Relaxed structures: Pd8In3Sn

Hydrostatic pressure was applied to Pd8In3Sn. The atoms and the lattice relaxed at each pressure.

Pd8In3Sn (P-6m2), unstable to distortion according to a learned potential, relaxed in r2SCAN (VASP):
{"group": "P-6m2", "cell": {"a": 4.538, "c": 11.271}, "sites": [["In", "1f", "2/3", "1/3", 0.5], ["In", "2h", "1/3", "2/3", 0.2537], ["Pd", "1c", "1/3", "2/3", 0], ["Pd", "1d", "1/3", "2/3", 0.5], ["Pd", "2g", 0, 0, 0.1247], ["Pd", "2g", 0, 0, 0.3749], ["Pd", "2i", "2/3", "1/3", 0.246], ["Sn", "1e", "2/3", "1/3", 0]]}

Pd8In3Sn (P-6m2), at 4 GPa, relaxed in r2SCAN (VASP):
{"group": "P-6m2", "cell": {"a": 4.504, "c": 11.159}, "sites": [["In", "1f", "2/3", "1/3", 0.5], ["In", "2h", "1/3", "2/3", 0.2534], ["Pd", "1c", "1/3", "2/3", 0], ["Pd", "1d", "1/3", "2/3", 0.5], ["Pd", "2g", 0, 0, 0.1248], ["Pd", "2g", 0, 0, 0.375], ["Pd", "2i", "2/3", "1/3", 0.2466], ["Sn", "1e", "2/3", "1/3", 0]]}

Pd8In3Sn (P-6m2), at 4 GPa, relaxed in PBE (VASP):
{"group": "P-6m2", "cell": {"a": 4.538, "c": 11.243}, "sites": [["In", "1f", "2/3", "1/3", 0.5], ["In", "2h", "1/3", "2/3", 0.2533], ["Pd", "1c", "1/3", "2/3", 0], ["Pd", "1d", "1/3", "2/3", 0.5], ["Pd", "2g", 0, 0, 0.1248], ["Pd", "2g", 0, 0, 0.3749], ["Pd", "2i", "2/3", "1/3", 0.2467], ["Sn", "1e", "2/3", "1/3", 0]]}

Pd8In3Sn (P-6m2), at 8 GPa, relaxed in r2SCAN (VASP):
{"group": "P-6m2", "cell": {"a": 4.473, "c": 11.062}, "sites": [["In", "1f", "2/3", "1/3", 0.5], ["In", "2h", "1/3", "2/3", 0.2532], ["Pd", "1c", "1/3", "2/3", 0], ["Pd", "1d", "1/3", "2/3", 0.5], ["Pd", "2g", 0, 0, 0.1248], ["Pd", "2g", 0, 0, 0.375], ["Pd", "2i", "2/3", "1/3", 0.247], ["Sn", "1e", "2/3", "1/3", 0]]}

Pd8In3Sn (P-6m2), at 8 GPa, relaxed in PBE (VASP):
{"group": "P-6m2", "cell": {"a": 4.504, "c": 11.137}, "sites": [["In", "1f", "2/3", "1/3", 0.5], ["In", "2h", "1/3", "2/3", 0.2531], ["Pd", "1c", "1/3", "2/3", 0], ["Pd", "1d", "1/3", "2/3", 0.5], ["Pd", "2g", 0, 0, 0.1249], ["Pd", "2g", 0, 0, 0.375], ["Pd", "2i", "2/3", "1/3", 0.2471], ["Sn", "1e", "2/3", "1/3", 0]]}

Pd8In3Sn (P-6m2), at 12 GPa, relaxed in r2SCAN (VASP):
{"group": "P-6m2", "cell": {"a": 4.446, "c": 10.977}, "sites": [["In", "1f", "2/3", "1/3", 0.5], ["In", "2h", "1/3", "2/3", 0.253], ["Pd", "1c", "1/3", "2/3", 0], ["Pd", "1d", "1/3", "2/3", 0.5], ["Pd", "2g", 0, 0, 0.1249], ["Pd", "2g", 0, 0, 0.3751], ["Pd", "2i", "2/3", "1/3", 0.2473], ["Sn", "1e", "2/3", "1/3", 0]]}

Pd8In3Sn (P-6m2), at 12 GPa, relaxed in PBE (VASP):
{"group": "P-6m2", "cell": {"a": 4.474, "c": 11.045}, "sites": [["In", "1f", "2/3", "1/3", 0.5], ["In", "2h", "1/3", "2/3", 0.2529], ["Pd", "1c", "1/3", "2/3", 0], ["Pd", "1d", "1/3", "2/3", 0.5], ["Pd", "2g", 0, 0, 0.1249], ["Pd", "2g", 0, 0, 0.375], ["Pd", "2i", "2/3", "1/3", 0.2474], ["Sn", "1e", "2/3", "1/3", 0]]}
